Relaxed structures: Ga7AlP6As2

The amount of B in Ga7AlP6As2 was varied, by putting it in place of one Ga atom (site 5 of 5) in cells of 32 and 16 atoms. In each cell the atoms and the lattice relaxed.

Ga7AlP6As2 (Cmm2), relaxed in HSE06:
{"group": "Cmm2", "cell": {"a": 7.806, "b": 7.806, "c": 11.039}, "sites": [["Al", "2a", 0, 0, 0.0022], ["As", "4d", 0.2499, 0, 0.6249], ["Ga", "2a", 0, 0, 0.4934], ["Ga", "2b", 0, 0.5, 0.0023], ["Ga", "2b", 0, 0.5, 0.4934], ["Ga", "4c", 0.25, 0.25, 0.2478], ["Ga", "4c", 0.25, 0.25, 0.7565], ["P", "4d", 0.2498, 0, 0.1249], ["P", "4e", 0, 0.2499, 0.8795], ["P", "4e", 0, 0.2499, 0.3707]]}

B substituting for Ga (site 5 of 5) in Ga7AlP6As2 (Cmm2), 7.14% B, relaxed in HSE06:
32
Lattice="0 -7.732 0 -7.7312 0 0 3.8656 -3.866 -10.8862" pbc="T T T"
P -1.714 -3.866 -9.756
P 1.714 -3.866 -9.756
P -1.924 -7.732 -9.566
P 1.924 -7.732 -9.566
Ga -1.873 -9.721 -8.295
Ga 1.873 -9.721 -8.295
Ga -1.873 -5.743 -8.295
Ga 1.873 -5.743 -8.295
As -3.866 -9.724 -6.901
As -3.866 -5.74 -6.901
As 0 -9.695 -6.763
As 0 -5.769 -6.763
Ga -3.866 -7.732 -5.491
Ga 0 -7.732 -5.368
Ga -3.866 -3.866 -5.369
Ga 0 -3.866 -5.251
P -5.769 -7.732 -4.073
P -1.963 -7.732 -4.073
P -5.741 -3.866 -3.94
P -1.99 -3.866 -3.94
Ga -5.743 -5.856 -2.64
Ga -1.988 -5.856 -2.64
Ga -5.743 -1.876 -2.64
Ga -1.988 -1.876 -2.64
P 0 -5.808 -1.367
P 0 -1.924 -1.367
P -3.866 -6.014 -1.18
P -3.866 -1.718 -1.18
B -3.866 -7.732 -0.027
Al 0 -7.732 -0.032
Al -3.866 -3.866 -0.015
Ga 0 -3.866 -0.024

B substituting for Ga (site 5 of 5) in Ga7AlP6As2 (Cmm2), 7.14% B, relaxed in PBEsol:
32
Lattice="0 -7.7051 0 -7.7042 0 0 3.8521 -3.8525 -10.8281" pbc="T T T"
P -1.701 -3.853 -9.706
P 1.701 -3.853 -9.706
P -1.92 -7.705 -9.513
P 1.92 -7.705 -9.513
Ga -1.864 -9.69 -8.252
Ga 1.864 -9.69 -8.252
Ga -1.864 -5.72 -8.252
Ga 1.864 -5.72 -8.252
As -3.852 -9.695 -6.868
As -3.852 -5.715 -6.868
As 0 -9.664 -6.721
As 0 -5.746 -6.721
Ga -3.852 -7.705 -5.469
Ga 0 -7.705 -5.337
Ga -3.852 -3.853 -5.338
Ga 0 -3.853 -5.21
P -5.747 -7.705 -4.055
P -1.958 -7.705 -4.055
P -5.717 -3.853 -3.914
P -1.987 -3.853 -3.914
Ga -5.72 -5.837 -2.626
Ga -1.984 -5.837 -2.626
Ga -5.72 -1.868 -2.626
Ga -1.984 -1.868 -2.626
P 0 -5.785 -1.364
P 0 -1.92 -1.364
P -3.852 -6 -1.172
P -3.852 -1.705 -1.172
B -3.852 -7.705 -0.028
Al 0 -7.705 -0.026
Al -3.852 -3.853 -0.022
Ga 0 -3.853 -0.025

B substituting for Ga (site 5 of 5) in Ga7AlP6As2 (Cmm2), 7.14% B, relaxed in r2SCAN:
32
Lattice="0 -7.7195 0 -7.7188 0 0 3.8594 -3.8597 -10.8661" pbc="T T T"
P -1.717 -3.86 -9.729
P 1.717 -3.86 -9.729
P -1.924 -7.719 -9.546
P 1.924 -7.719 -9.546
Ga -1.872 -9.703 -8.275
Ga 1.872 -9.703 -8.275
Ga -1.872 -5.736 -8.275
Ga 1.872 -5.736 -8.275
As -3.859 -9.707 -6.884
As -3.859 -5.732 -6.884
As 0 -9.678 -6.751
As 0 -5.761 -6.751
Ga -3.859 -7.719 -5.477
Ga 0 -7.719 -5.359
Ga -3.859 -3.86 -5.36
Ga 0 -3.86 -5.246
P -5.761 -7.719 -4.066
P -1.958 -7.719 -4.066
P -5.733 -3.86 -3.938
P -1.986 -3.86 -3.938
Ga -5.735 -5.844 -2.639
Ga -1.983 -5.844 -2.639
Ga -5.735 -1.875 -2.639
Ga -1.983 -1.875 -2.639
P 0 -5.796 -1.366
P 0 -1.924 -1.366
P -3.859 -5.999 -1.185
P -3.859 -1.72 -1.185
B -3.859 -7.719 -0.027
Al 0 -7.719 -0.032
Al -3.859 -3.86 -0.015
Ga 0 -3.86 -0.024

B substituting for Ga (site 5 of 5) in Ga7AlP6As2 (Cmm2), 14.3% B, relaxed in HSE06:
16
Lattice="-3.8238 -3.8239 0 3.8238 -3.8239 0 0 0 10.7707" pbc="T T T"
P -1.704 -3.824 1.12
P 1.704 -3.824 1.12
Ga -1.912 -1.912 2.502
Ga 1.912 -1.912 2.502
As 0 -5.764 3.981
As 0 -1.883 3.981
Ga 0 -3.824 5.456
Ga 0 0 5.462
P -1.938 -3.824 6.837
P 1.938 -3.824 6.837
Ga -1.912 -1.912 8.22
Ga 1.912 -1.912 8.22
P 0 -5.531 9.603
P 0 -2.117 9.603
B 0 -3.824 10.744
Al 0 0 10.748

B substituting for Ga (site 5 of 5) in Ga7AlP6As2 (Cmm2), 14.3% B, relaxed in PBEsol:
16
Lattice="-3.8118 -3.8117 0 3.8118 -3.8117 0 0 0 10.7126" pbc="T T T"
P -1.693 -3.812 1.111
P 1.693 -3.812 1.111
Ga -1.906 -1.906 2.484
Ga 1.906 -1.906 2.484
As 0 -5.747 3.959
As 0 -1.876 3.959
Ga 0 -3.812 5.429
Ga 0 0 5.435
P -1.933 -3.812 6.803
P 1.933 -3.812 6.803
Ga -1.906 -1.906 8.178
Ga 1.906 -1.906 8.178
P 0 -5.509 9.552
P 0 -2.115 9.552
B 0 -3.812 10.685
Al 0 0 10.69

B substituting for Ga (site 5 of 5) in Ga7AlP6As2 (Cmm2), 14.3% B, relaxed in r2SCAN:
16
Lattice="-3.8192 -3.8193 0 3.8192 -3.8193 0 0 0 10.7545" pbc="T T T"
P -1.707 -3.819 1.127
P 1.707 -3.819 1.127
Ga -1.91 -1.91 2.505
Ga 1.91 -1.91 2.505
As 0 -5.757 3.978
As 0 -1.882 3.978
Ga 0 -3.819 5.448
Ga 0 0 5.452
P -1.936 -3.819 6.824
P 1.936 -3.819 6.824
Ga -1.91 -1.91 8.201
Ga 1.91 -1.91 8.201
P 0 -5.529 9.581
P 0 -2.109 9.581
B 0 -3.819 10.728
Al 0 0 10.732
